Crystal record: Sc2ZrAgCu2Al3 (Amm2)

Sc2ZrAgCu2Al3 was derived from Sc2ZrPdCu2Al3 (Amm2) by replacing Pd by Ag.

Method
We optimised the atoms and lattice with plane-wave r2SCAN, keeping the symmetry. For comparison we relaxed it with the hybrid HSE06 and PBEsol.

Computing times, on virtual CPUs of a shared AMD EPYC server
Method | k-points | One run
r2SCAN | 9×6×6 | 67 s on 1 CPU
PBEsol | 9×6×6 | 50 s on 1 CPU
r2SCAN+SOC | 9×6×6 | 2.1 min on 2 CPUs
HSE06 | 9×6×6 | 91 s on 8 CPUs
One run is the wall time to compute the 9-atom cell from scratch, at fixed geometry with those k-points, plus any analysis of its bands, orbitals and charges, which differs between methods.

The resistivity is only the part that phonons cause in a perfect, ordered crystal, by the Boltzmann equation with harmonic phonons and no thermal expansion. In tests, half of 74 compounds measured 1.1 to 2 times r2SCAN's value, or 1.2 to 2.1 times PBEsol's, in part from their defects. A quarter measured more, carbides often several times as much, and a few about a third less than was computed. The mean over directions is the inverse of the mean conductivity, and is near a polycrystal's value. HSE06 tends to make a metal's bands too wide and its moments too large, so a GGA is often nearer to measurement.

Structure
data_Sc2ZrAgCu2Al3
_symmetry_space_group_name_H-M 'Amm2'
_symmetry_Int_Tables_number 38
_cell_length_a 4.102
_cell_length_b 11.52
_cell_length_c 6.6
_cell_angle_alpha 90
_cell_angle_beta 90
_cell_angle_gamma 90
loop_
_atom_site_label
_atom_site_fract_x
_atom_site_fract_y
_atom_site_fract_z
Al1 0.5 0 0.0482
Al2 0.5 0.3753 0.1627
Sc1 0 0.2144 0.0049
Cu1 0.5 0.1677 0.2915
Zr1 0 0 0.3652
Ag1 0 0 0.8

Properties
Property | r2SCAN | HSE06 | PBEsol
Formation energy (eV/atom) | −0.429 | −0.414 | −0.412
Volume per atom (Å³) | 17.32 | 17.52 | 17.00
Resistivity from phonons at 300 K (mean over directions), in μΩ cm | 44.8 | n/a | 53.5
Bulk modulus (GPa) | n/a | n/a | 110

It has no band gap in r2SCAN. It has none in HSE06 either.

Stability
At 0 K, r2SCAN finds no imaginary vibration in a supercell of 144 atoms.